Crystal record: ZrW2SSe5 (Cm)

ZrW2SSe5 was built from ZrPt2SSe5 (Cm; itself made from PtSe2 by substitution) by replacing Pt by W.

Structure relaxed by r2SCAN+rVV10 in our DFT code. Also run on that structure: the hybrid HSE06 (our DFT code). Relaxed separately: rVV10 (our DFT code).

Computing times, on virtual CPUs of a shared AMD EPYC server
Method | k-points | One run
r2SCAN+rVV10 (our DFT code) | 9×9×4 | 2 min on 2 CPUs
r2SCAN+rVV10 (VASP) | 9×9×4 | not given
rVV10 (our DFT code) | 9×9×4 | 2.4 min on 1 CPU
TM (VASP) | 9×9×4 | not given
HSE06 (our DFT code) | 9×9×4 | 1.8 min on 12 CPUs
One run is the wall time to compute the 9-atom cell from scratch, at fixed geometry with those k-points, plus any analysis of its bands, orbitals and charges, which differs between methods.

A machine-learned potential finds that this structure, once disturbed, distorts and gains at least 8 meV per atom. The formation energy's elemental references include the S8 molecule. HSE06 tends to make a metal's bands too wide and its moments too large, so a GGA is often nearer to measurement. The density of states is a broadened average over interpolated bands, and can be 20% or more from the value at the Fermi level itself.

data_ZrW2SSe5
_symmetry_space_group_name_H-M 'Cm'
_symmetry_Int_Tables_number 8
_cell_length_a 14.252
_cell_length_b 3.425
_cell_length_c 8.731
_cell_angle_alpha 90
_cell_angle_beta 110.79
_cell_angle_gamma 90
loop_
_atom_site_label
_atom_site_fract_x
_atom_site_fract_y
_atom_site_fract_z
S1 0.1977 0 0.1386
Se1 0.8129 0 0.8798
Se2 0.5372 0 0.8269
Se3 0.46 0 0.1994
Se4 0.1357 0 0.5062
Se5 0.8513 0 0.4489
Zr1 0.3381 0 0.6703
W1 0.0197 0 0.0423
W2 0.6475 0 0.2876

Formation energy (eV/atom): r2SCAN+rVV10 gives −0.832, rVV10 gives −0.677
Volume per atom (Å³): r2SCAN+rVV10 gives 22.14, rVV10 gives 22.67
Density of states at E_F (states/eV per atom): r2SCAN+rVV10 gives 0.24, HSE06 gives 0.15, rVV10 gives 0.30

It has no band gap in r2SCAN+rVV10, and the states at the Fermi level are mainly Se p and W d. It has none in HSE06 either. With 11×11×5 k-points in place of 9×9×4, r2SCAN+rVV10 gives a density of states at E_F of 0.27 states/eV per atom. The tight-binding model GFN1-xTB disagrees on the volume per atom, giving 20.39 Å³.